Relaxed structures: LaBO3

In LaBO3, every La atom was replaced by Y or Lu. Each began in the structure of LaBO3, and the atoms and the lattice relaxed within its symmetry.

LaBO3 (P21/m), relaxed in PBEsol (VASP):
{"group": "P2_1/m", "cell": {"a": 4.154, "b": 5.062, "c": 6.277, "beta": 107.72}, "sites": [["B", "2e", 0.4977, 0.25, 0.7531], ["La", "2e", 0.121, 0.25, 0.2764], ["O", "2e", 0.1693, 0.75, 0.1154], ["O", "4f", 0.3405, 0.0152, 0.671]]}

LaBO3 (P21/m), relaxed in r2SCAN (VASP):
{"group": "P2_1/m", "cell": {"a": 4.179, "b": 5.093, "c": 6.328, "beta": 107.71}, "sites": [["B", "2e", 0.4967, 0.25, 0.7534], ["La", "2e", 0.1199, 0.25, 0.2755], ["O", "2e", 0.1737, 0.75, 0.1154], ["O", "4f", 0.3414, 0.0171, 0.6722]]}

YBO3 (P21/m), unstable to distortion according to a learned potential, relaxed in PBEsol (VASP):
{"group": "P2_1/m", "cell": {"a": 3.902, "b": 4.947, "c": 5.991, "beta": 107.99}, "sites": [["B", "2e", 0.4943, 0.75, 0.2395], ["O", "2e", 0.1426, 0.75, 0.1016], ["O", "4f", 0.3415, 0.01, 0.6704], ["Y", "2e", 0.1191, 0.25, 0.2826]]}

YBO3 (P21/m), unstable to distortion according to a learned potential, relaxed in LDA (GPAW):
{"group": "P2_1/m", "cell": {"a": 3.875, "b": 4.879, "c": 5.873, "beta": 107.82}, "sites": [["B", "2e", 0.4942, 0.75, 0.2398], ["O", "2e", 0.1401, 0.75, 0.1055], ["O", "4f", 0.3408, 0.0087, 0.671], ["Y", "2e", 0.1204, 0.25, 0.2826]]}

YBO3 (P21/m), unstable to distortion according to a learned potential, relaxed in r2SCAN (VASP):
{"group": "P2_1/m", "cell": {"a": 3.917, "b": 4.968, "c": 6.039, "beta": 108.1}, "sites": [["B", "2e", 0.4944, 0.75, 0.2393], ["O", "2e", 0.1456, 0.75, 0.1012], ["O", "4f", 0.3426, 0.0116, 0.6713], ["Y", "2e", 0.1176, 0.25, 0.282]]}

LuBO3 (Pmmn), relaxed in PBEsol (VASP):
{"group": "Pmmn", "origin": 2, "cell": {"a": 3.543, "b": 5.233, "c": 6.272}, "sites": [["B", "2b", 0.25, 0.75, 0.2044], ["Lu", "2b", 0.25, 0.75, 0.6676], ["O", "2b", 0.25, 0.75, 0.9951], ["O", "4e", 0.25, 0.5265, 0.3337]]}

LuBO3 (started in Pmmn), relaxed in r2SCAN (VASP):
{"group": "P2_1/m", "cell": {"a": 3.552, "b": 5.248, "c": 6.289, "beta": 90.03}, "sites": [["B", "2e", 0.25, 0.75, 0.7955], ["Lu", "2e", 0.2498, 0.75, 0.3316], ["O", "2e", 0.2495, 0.75, 0.0033], ["O", "4f", 0.2502, 0.5276, 0.6669]]}

YBO3 (P21/m), held on the lattice of LaBO3, relaxed in PBEsol (VASP):
{"group": "P2_1/m", "cell": {"a": 4.154, "b": 5.062, "c": 6.277, "beta": 107.72}, "sites": [["B", "2e", 0.4925, 0.25, 0.7566], ["O", "2e", 0.1851, 0.75, 0.0938], ["O", "4f", 0.3356, 0.015, 0.665], ["Y", "2e", 0.0841, 0.25, 0.2831]]}

YBO3 (P21/m), held on the lattice of LaBO3, relaxed in LDA (GPAW):
{"group": "P2_1/m", "cell": {"a": 4.13, "b": 5.014, "c": 6.184, "beta": 107.31}, "sites": [["B", "2e", 0.4912, 0.25, 0.7552], ["O", "2e", 0.1862, 0.75, 0.0966], ["O", "4f", 0.3338, 0.0147, 0.6644], ["Y", "2e", 0.0841, 0.25, 0.283]]}

YBO3 (P21/m), held on the lattice of LaBO3, relaxed in r2SCAN (VASP):
{"group": "P2_1/m", "cell": {"a": 4.179, "b": 5.093, "c": 6.327, "beta": 107.7}, "sites": [["B", "2e", 0.4919, 0.25, 0.7567], ["O", "2e", 0.1884, 0.75, 0.0948], ["O", "4f", 0.3365, 0.0168, 0.6666], ["Y", "2e", 0.0813, 0.25, 0.2813]]}
